Relaxed structures: MgHgSn2P4

In MgHgSn2P4, a fraction x of the Sn atoms was replaced by Pb. Every composition used one cell of 8 atoms with 2 of these sites, and the atoms and the lattice relaxed.

MgHgSn2P4 (I-4), relaxed in vdW-DF3-opt1 (Quantum ESPRESSO):
{"group": "I-4", "cell": {"a": 5.909, "c": 11.578}, "sites": [["Hg", "2d", 0, 0.5, 0.75], ["Mg", "2a", 0, 0, 0], ["P", "8g", 0.2473, 0.7482, 0.1237], ["Sn", "2b", 0, 0, 0.5], ["Sn", "2c", 0, 0.5, 0.25]]}

MgHgSn2P4 (I-4), relaxed in PBEsol+D3(BJ) (VASP):
{"group": "I-4", "cell": {"a": 5.833, "c": 11.421}, "sites": [["Hg", "2d", 0, 0.5, 0.75], ["Mg", "2a", 0, 0, 0], ["P", "8g", 0.2479, 0.7488, 0.124], ["Sn", "2b", 0, 0, 0.5], ["Sn", "2c", 0, 0.5, 0.25]]}

MgHgSn2P4 (I-4), relaxed in HISS+SOC (our DFT code):
{"group": "I-4", "cell": {"a": 5.862, "c": 11.456}, "sites": [["Hg", "2d", 0, 0.5, 0.75], ["Mg", "2a", 0, 0, 0], ["P", "8g", 0.2438, 0.2513, 0.3757], ["Sn", "2b", 0, 0, 0.5], ["Sn", "2c", 0, 0.5, 0.25]]}

MgHgSnPbP4 (I-4), relaxed in PBEsol (our DFT code):
{"group": "I-4", "cell": {"a": 5.906, "c": 11.747}, "sites": [["Hg", "2d", 0, 0.5, 0.75], ["Mg", "2a", 0, 0, 0], ["P", "8g", 0.2418, 0.7544, 0.1277], ["Pb", "2b", 0, 0, 0.5], ["Sn", "2c", 0, 0.5, 0.25]]}

MgHgSnPbP4 (I-4), relaxed in vdW-DF3-opt1 (Quantum ESPRESSO):
{"group": "I-4", "cell": {"a": 5.937, "c": 11.805}, "sites": [["Hg", "2d", 0, 0.5, 0.75], ["Mg", "2a", 0, 0, 0], ["P", "8g", 0.2402, 0.7555, 0.1272], ["Pb", "2b", 0, 0, 0.5], ["Sn", "2c", 0, 0.5, 0.25]]}

MgHgSnPbP4 (I-4), relaxed in PBEsol+D3(BJ) (VASP):
{"group": "I-4", "cell": {"a": 5.855, "c": 11.668}, "sites": [["Hg", "2d", 0, 0.5, 0.75], ["Mg", "2a", 0, 0, 0], ["P", "8g", 0.2405, 0.7565, 0.1276], ["Pb", "2b", 0, 0, 0.5], ["Sn", "2c", 0, 0.5, 0.25]]}

MgHgSnPbP4 (I-4), relaxed in HSE06 (our DFT code):
{"group": "I-4", "cell": {"a": 5.931, "c": 11.736}, "sites": [["Hg", "2d", 0, 0.5, 0.75], ["Mg", "2a", 0, 0, 0], ["P", "8g", 0.2412, 0.7507, 0.1269], ["Pb", "2b", 0, 0, 0.5], ["Sn", "2c", 0, 0.5, 0.25]]}

MgHgSnPbP4 (I-4), relaxed in HISS+SOC (our DFT code):
{"group": "I-4", "cell": {"a": 5.883, "c": 11.64}, "sites": [["Hg", "2d", 0, 0.5, 0.75], ["Mg", "2a", 0, 0, 0], ["P", "8g", 0.2433, 0.7495, 0.1271], ["Pb", "2b", 0, 0, 0.5], ["Sn", "2c", 0, 0.5, 0.25]]}

MgHgPb2P4 (I-4), relaxed in vdW-DF3-opt1 (Quantum ESPRESSO):
{"group": "I-4", "cell": {"a": 5.984, "c": 11.958}, "sites": [["Hg", "2d", 0, 0.5, 0.75], ["Mg", "2a", 0, 0, 0], ["P", "8g", 0.2374, 0.2482, 0.8758], ["Pb", "2b", 0, 0, 0.5], ["Pb", "2c", 0, 0.5, 0.25]]}

MgHgPb2P4 (I-4), relaxed in PBEsol+D3(BJ) (VASP):
{"group": "I-4", "cell": {"a": 5.907, "c": 11.81}, "sites": [["Hg", "2d", 0, 0.5, 0.75], ["Mg", "2a", 0, 0, 0], ["P", "8g", 0.236, 0.2488, 0.8755], ["Pb", "2b", 0, 0, 0.5], ["Pb", "2c", 0, 0.5, 0.25]]}

MgHgPb2P4 (I-4), relaxed in HISS+SOC (our DFT code):
{"group": "I-4", "cell": {"a": 5.927, "c": 11.744}, "sites": [["Hg", "2d", 0, 0.5, 0.75], ["Mg", "2a", 0, 0, 0], ["P", "8g", 0.2449, 0.2495, 0.8752], ["Pb", "2b", 0, 0, 0.5], ["Pb", "2c", 0, 0.5, 0.25]]}
